Relaxed structures: In4Al2P5Sb

In In4Al2P5Sb, one P atom in 10 (site 4 of 5) was replaced by Se or Sn. All runs used one cell of 24 atoms, in which the atoms and the lattice relaxed.

In4Al2P5Sb (P1), relaxed in r2SCAN (our DFT code):
24
Lattice="-2.3754 4.1562 6.7856 2.3748 4.1554 -6.7853 -10.7487 2.0787 -0.0214" pbc="T T T"
P -5.879 6.235 -5.822
Sb 0.784 4.156 -4.699
P -3.391 4.156 -3.704
Al -9.467 4.157 -3.249
Al -9.467 8.312 -3.248
P -7.177 4.156 -2.65
In -2.766 6.233 -2.326
P -0.3 2.078 -1.486
P -0.3 6.233 -1.486
In -6.774 6.234 -1.181
P -4.388 2.078 -0.349
P -4.388 6.234 -0.349
In -10.608 6.234 -0.079
P -8.254 6.235 0.964
In -4.173 4.156 1.093
In -4.174 8.312 1.094
Sb -1.591 4.156 2.087
Al -8.012 4.157 2.261
Al -8.012 8.313 2.261
P -5.766 4.156 3.081
P -9.552 4.157 4.136
In -5.141 6.234 4.46
In -9.149 6.234 5.604
In -12.983 6.234 6.706

In4Al2P5Sb (P1), relaxed in PBEsol (our DFT code):
24
Lattice="-2.3683 4.141 6.7545 2.3673 4.1397 -6.754 -10.705 2.0714 -0.0175" pbc="T T T"
P -5.85 6.212 -5.799
Sb 0.779 4.141 -4.679
P -3.375 4.14 -3.681
Al -9.428 4.142 -3.226
Al -9.429 8.282 -3.226
P -7.143 4.141 -2.632
In -2.752 6.21 -2.313
P -0.305 2.07 -1.473
P -0.305 6.21 -1.473
In -6.743 6.211 -1.176
P -4.367 2.071 -0.345
P -4.367 6.211 -0.345
In -10.564 6.211 -0.075
P -8.217 6.213 0.955
In -4.162 4.141 1.091
In -4.163 8.281 1.091
Sb -1.589 4.142 2.075
Al -7.983 4.142 2.248
Al -7.983 8.282 2.248
P -5.742 4.141 3.073
P -9.511 4.142 4.122
In -5.12 6.21 4.442
In -9.111 6.211 5.578
In -12.932 6.212 6.679

In4Al2P5Sb (P1), relaxed in r2SCAN+D3(BJ)-ATM (our DFT code):
24
Lattice="-2.3667 4.1407 6.7604 2.3662 4.1399 -6.7601 -10.7097 2.0709 -0.0214" pbc="T T T"
P -5.856 6.211 -5.8
Sb 0.779 4.141 -4.682
P -3.38 4.14 -3.689
Al -9.432 4.141 -3.236
Al -9.432 8.281 -3.236
P -7.15 4.141 -2.641
In -2.753 6.21 -2.317
P -0.299 2.07 -1.479
P -0.299 6.21 -1.479
In -6.75 6.211 -1.178
P -4.371 2.071 -0.349
P -4.371 6.211 -0.349
In -10.569 6.211 -0.078
P -8.223 6.212 0.961
In -4.161 4.141 1.09
In -4.162 8.281 1.09
Sb -1.588 4.141 2.078
Al -7.983 4.141 2.251
Al -7.984 8.282 2.252
P -5.746 4.14 3.071
P -9.517 4.141 4.12
In -5.119 6.21 4.443
In -9.116 6.211 5.583
In -12.935 6.211 6.682

In4Al2P5Sb (started in P1), relaxed in HSE06 (our DFT code):
{"group": "Cm", "cell": {"a": 21.485, "b": 4.151, "c": 7.182, "beta": 109.17}, "sites": [["Al", "2a", 0.3356, 0, 0.6648], ["Al", "2a", 0.4928, 0, 0.4755], ["In", "2a", 0.1665, 0.5, 0.3418], ["In", "2a", 0.1761, 0, 0.8379], ["In", "2a", 0.3341, 0.5, 0.1719], ["In", "2a", 0.4944, 0.5, 0.0087], ["P", "2a", 0.0382, 0.5, 0.2185], ["P", "2a", 0.2096, 0.5, 0.0502], ["P", "2a", 0.2176, 0, 0.5447], ["P", "2a", 0.3682, 0.5, 0.8562], ["P", "2a", 0.3765, 0, 0.3876], ["Sb", "2a", 0.04, 0, 0.6922]]}

Se substituting for P (site 4 of 5) in In4Al2P5Sb (P1), 1 in 10, relaxed in r2SCAN (our DFT code):
24
Lattice="-2.379 4.1672 6.827 2.3685 4.2009 -6.8513 -10.8005 2.1057 -0.0472" pbc="T T T"
P -5.912 6.3 -5.884
Sb 0.783 4.18 -4.732
Se -3.444 4.206 -3.773
Al -9.518 4.184 -3.307
Al -9.526 8.391 -3.319
P -7.224 4.198 -2.7
In -2.744 6.427 -2.288
P -0.27 2.078 -1.484
P -0.282 6.277 -1.496
In -6.854 6.297 -1.236
P -4.438 2.122 -0.38
P -4.447 6.256 -0.397
In -10.633 2.108 -0.085
In -10.656 6.286 -0.113
P -8.302 6.275 0.949
In -4.116 8.379 0.944
In -4.189 4.193 1.084
Sb -1.601 4.163 2.087
Al -8.174 8.376 2.191
Al -8.067 4.191 2.262
P -5.801 4.194 3.066
P -9.597 4.181 4.135
In -5.112 6.176 4.555
In -9.218 6.27 5.603

Se substituting for P (site 4 of 5) in In4Al2P5Sb (P1), 1 in 10, relaxed in PBEsol (our DFT code):
24
Lattice="-2.3767 4.1526 6.798 2.3651 4.1873 -6.8232 -10.7471 2.1001 -0.0331" pbc="T T T"
P -5.869 6.282 -5.862
Sb 0.782 4.165 -4.711
Se -3.41 4.191 -3.74
Al -9.467 4.169 -3.276
Al -9.478 8.364 -3.288
P -7.179 4.185 -2.675
In -2.729 6.409 -2.271
P -0.272 2.073 -1.47
P -0.285 6.256 -1.482
In -6.816 6.277 -1.229
P -4.415 2.12 -0.373
P -4.425 6.235 -0.389
In -10.584 2.103 -0.067
In -10.604 6.268 -0.095
P -8.255 6.253 0.944
In -4.106 8.354 0.943
In -4.176 4.181 1.083
Sb -1.6 4.147 2.077
Al -8.139 8.349 2.184
Al -8.036 4.178 2.252
P -5.775 4.179 3.059
P -9.551 4.167 4.129
In -5.095 6.15 4.543
In -9.179 6.249 5.58

Se substituting for P (site 4 of 5) in In4Al2P5Sb (P1), 1 in 10, relaxed in SOGGA11 (VASP):
24
Lattice="-2.3589 4.1518 6.8313 2.3259 4.2167 -6.8826 -10.7846 2.1348 -0.096" pbc="T T T"
P -5.876 6.329 -5.933
Sb 0.662 4.141 -4.723
Se -3.482 4.24 -3.783
Al -9.506 4.179 -3.364
Al -9.561 8.389 -3.384
P -7.224 4.228 -2.807
In -2.677 6.465 -2.354
P -0.209 2.066 -1.456
P -0.258 6.263 -1.472
In -6.875 6.343 -1.34
P -4.452 6.277 -0.493
P -4.431 2.175 -0.449
In -10.6 2.132 -0.053
In -10.624 6.307 -0.102
P -8.231 6.28 0.919
In -4.222 8.415 0.873
In -4.278 4.245 1.055
Sb -1.675 4.111 2.108
Al -8.168 8.387 2.11
Al -8.07 4.208 2.208
P -5.846 4.224 3.083
P -9.599 4.197 4.039
In -5.006 6.211 4.525
In -9.207 6.286 5.516

Se substituting for P (site 4 of 5) in In4Al2P5Sb (P1), 1 in 10, relaxed in r2SCAN+D3(BJ)-ATM (our DFT code):
24
Lattice="-2.3677 4.1505 6.7996 2.356 4.1841 -6.8242 -10.7551 2.0989 -0.0501" pbc="T T T"
P -5.887 6.277 -5.862
Sb 0.773 4.162 -4.714
Se -3.43 4.191 -3.757
Al -9.48 4.168 -3.297
Al -9.488 8.358 -3.308
P -7.194 4.183 -2.693
In -2.73 6.403 -2.281
P -0.269 2.07 -1.475
P -0.283 6.251 -1.488
In -6.828 6.272 -1.235
P -4.42 2.116 -0.382
P -4.429 6.231 -0.399
In -10.587 2.101 -0.086
In -10.61 6.262 -0.114
P -8.265 6.25 0.944
In -4.104 8.346 0.936
In -4.174 4.178 1.078
Sb -1.597 4.145 2.078
Al -8.139 8.345 2.179
Al -8.032 4.175 2.25
P -5.777 4.179 3.054
P -9.556 4.165 4.115
In -5.086 6.154 4.535
In -9.181 6.246 5.576

Se substituting for P (site 4 of 5) in In4Al2P5Sb (P1), 1 in 10, relaxed in HSE06 (our DFT code):
24
Lattice="-2.3597 4.1724 6.8306 2.3628 4.1799 -6.8341 -10.7822 2.084 -0.0565" pbc="T T T"
P -5.902 6.272 -5.876
Sb 0.78 4.178 -4.721
Se -3.443 4.173 -3.767
Al -9.509 4.164 -3.305
Al -9.504 8.358 -3.303
P -7.214 4.175 -2.695
In -2.73 6.379 -2.278
P -0.284 2.081 -1.48
P -0.275 6.274 -1.472
In -6.825 6.269 -1.231
P -4.427 2.111 -0.378
P -4.425 6.24 -0.382
In -10.616 2.091 -0.098
In -10.633 6.256 -0.118
P -8.282 6.249 0.939
In -4.097 8.352 0.961
In -4.165 4.176 1.092
Sb -1.583 4.172 2.097
Al -8.15 8.344 2.191
Al -8.038 4.174 2.261
P -5.773 4.175 3.073
P -9.569 4.171 4.135
In -5.098 6.146 4.557
In -9.188 6.255 5.605

Sn substituting for P (site 4 of 5) in In4Al2P5Sb (P1), 1 in 10, spin-polarized, relaxed in r2SCAN (our DFT code):
24
Lattice="-2.3796 4.1818 6.7923 2.381 4.1822 -6.7921 -10.947 2.0892 -0.0828" pbc="T T T"
P -6.016 6.299 -5.881
Sb 0.815 4.186 -4.709
Sn -3.56 4.181 -3.722
Al -9.709 4.171 -3.299
Al -9.635 8.376 -3.313
P -7.426 4.178 -2.677
In -2.695 6.359 -2.288
P -0.323 2.056 -1.463
P -0.24 6.311 -1.447
In -6.905 6.276 -1.229
P -4.48 2.099 -0.394
P -4.472 6.265 -0.407
In -10.822 6.25 -0.158
In -10.725 2.116 -0.11
P -8.464 6.244 0.882
In -4.119 8.362 0.996
In -4.231 4.185 1.07
Sb -1.626 4.182 2.074
Al -8.137 4.185 2.233
Al -8.376 8.355 2.161
P -5.851 4.176 3.054
P -9.704 4.185 4.092
In -5.128 6.171 4.503
In -9.274 6.269 5.563

Sn substituting for P (site 4 of 5) in In4Al2P5Sb (P1), 1 in 10, spin-polarized, relaxed in PBEsol (our DFT code):
24
Lattice="-2.3701 4.1659 6.7561 2.3713 4.1631 -6.754 -10.9043 2.0807 -0.0823" pbc="T T T"
P -5.983 6.272 -5.853
Sb 0.804 4.169 -4.687
Sn -3.562 4.169 -3.691
Al -9.676 4.154 -3.275
Al -9.596 8.34 -3.291
P -7.398 4.161 -2.657
In -2.673 6.333 -2.271
P -0.334 2.047 -1.448
P -0.24 6.286 -1.429
In -6.869 6.25 -1.225
P -4.459 2.09 -0.395
P -4.449 6.239 -0.406
In -10.777 6.222 -0.156
In -10.677 2.11 -0.106
P -8.426 6.217 0.87
In -4.117 8.326 0.999
In -4.218 4.166 1.06
Sb -1.624 4.166 2.061
Al -8.358 8.319 2.141
Al -8.102 4.169 2.218
P -5.823 4.154 3.041
P -9.662 4.168 4.072
In -5.107 6.145 4.474
In -9.23 6.244 5.529

Sn substituting for P (site 4 of 5) in In4Al2P5Sb (P1), 1 in 10, spin-polarized, relaxed in SOGGA11 (VASP):
24
Lattice="-2.3886 4.2663 6.7466 2.3486 4.1483 -6.688 -11.0278 2.1554 -0.1109" pbc="T T T"
P -6.001 6.339 -5.762
Sb 0.631 4.229 -4.653
Sn -3.749 4.194 -3.431
Al -9.862 4.265 -3.312
Al -9.746 8.466 -3.291
P -7.589 4.241 -2.731
In -2.576 6.375 -2.158
P -0.287 2.052 -1.384
In -6.964 6.327 -1.278
P -0.134 6.359 -1.31
P -4.526 2.15 -0.525
P -4.529 6.364 -0.416
In -10.862 6.317 -0.091
In -10.731 2.194 -0.026
P -8.455 6.333 0.912
In -4.367 4.223 0.997
In -4.406 8.464 1.063
Sb -1.741 4.261 2.078
Al -8.486 8.459 2.149
Al -8.161 4.272 2.213
P -5.913 4.145 3.054
P -9.793 4.288 3.964
In -5.036 6.144 4.405
In -9.363 6.4 5.423

Sn substituting for P (site 4 of 5) in In4Al2P5Sb (P1), 1 in 10, spin-polarized, relaxed in r2SCAN+D3(BJ)-ATM (our DFT code):
24
Lattice="-2.3695 4.1657 6.7641 2.3714 4.1659 -6.7636 -10.908 2.0803 -0.0846" pbc="T T T"
P -5.992 6.274 -5.857
Sb 0.808 4.17 -4.69
Sn -3.553 4.168 -3.702
Al -9.676 4.154 -3.287
Al -9.599 8.343 -3.301
P -7.401 4.161 -2.668
In -2.678 6.336 -2.276
P -0.323 2.048 -1.456
P -0.237 6.287 -1.438
In -6.879 6.251 -1.226
P -4.464 2.091 -0.396
P -4.455 6.24 -0.408
In -10.782 6.224 -0.158
In -10.685 2.109 -0.109
P -8.432 6.217 0.877
In -4.109 8.329 0.994
In -4.218 4.168 1.063
Sb -1.623 4.166 2.064
Al -8.348 8.32 2.147
Al -8.107 4.168 2.221
P -5.83 4.158 3.042
P -9.668 4.168 4.072
In -5.106 6.147 4.481
In -9.239 6.244 5.537
